Crystal record: PtCoPb2O6 (R-3)

PtCoPb2O6 was modelled from PtNiPb2O6 (R3) by replacing Ni by Co.

How was it computed?
We optimised the atoms and lattice with plane-wave r2SCAN in VASP, keeping the symmetry. We then ran the hybrid HSE06 (VASP) on the result. For comparison we relaxed it with PBEsol (VASP) and the machine-learned potential PET-OMat-S.

Computing times, on virtual CPUs of a shared Intel Xeon server
Method | k-points | One run
r2SCAN (VASP) | 7×7×7 | 3.1 min on 16 CPUs
PBEsol (VASP) | 7×7×7 | 8.2 min on 2 CPUs
HSE06 (VASP) | 6×6×6 | 45 min on 16 CPUs
PET-OMat-S | n/a | under 1 s on 1 CPU
One run is the wall time to compute the 10-atom cell from scratch, at fixed geometry with those k-points, plus any analysis of its bands, orbitals and charges, which differs between methods. HSE06 (VASP) takes its exact exchange from every second k-point along each axis.

r2SCAN tends to overstate a metal's moments. HSE06 tends to make a metal's bands too wide and its moments too large, so a GGA is often nearer to measurement. The density of states is a broadened average over interpolated bands, and can be 20% or more from the value at the Fermi level itself. The spins were started parallel, and another order may lie lower.

Where are the atoms?
The crystal is trigonal, R-3 (No. 148, hexagonal axes), with a = 5.621 Å, c = 13.374 Å. Its sites are O 18f (0.2427, 0.3291, 0.0839); Co 3b (0, 0, 1/2); Pt 3a (0, 0, 0); Pb 6c (0, 0, 0.2493).

What is known of its stability?
At 0 K, PET-OMat-S finds it unstable against strain.

What does the calculation predict?
Formation energy (eV/atom): r2SCAN gives −0.977
Spin moment per atom (μB): r2SCAN gives 0.33, HSE06 gives 0.32, PBEsol gives 0.05
Volume per atom (Å³): r2SCAN gives 12.20, PET-OMat-S gives 12.77
Density of states at E_F (states/eV per atom): r2SCAN gives 0.47, HSE06 gives 0.36, PBEsol gives 0.55

It has no band gap in r2SCAN, and the states at the Fermi level are mainly O p and Co d. It has none in HSE06 either. PBEsol+DMFT in the program w2dynamics has no result, as it moved more charge than its fixed density allows.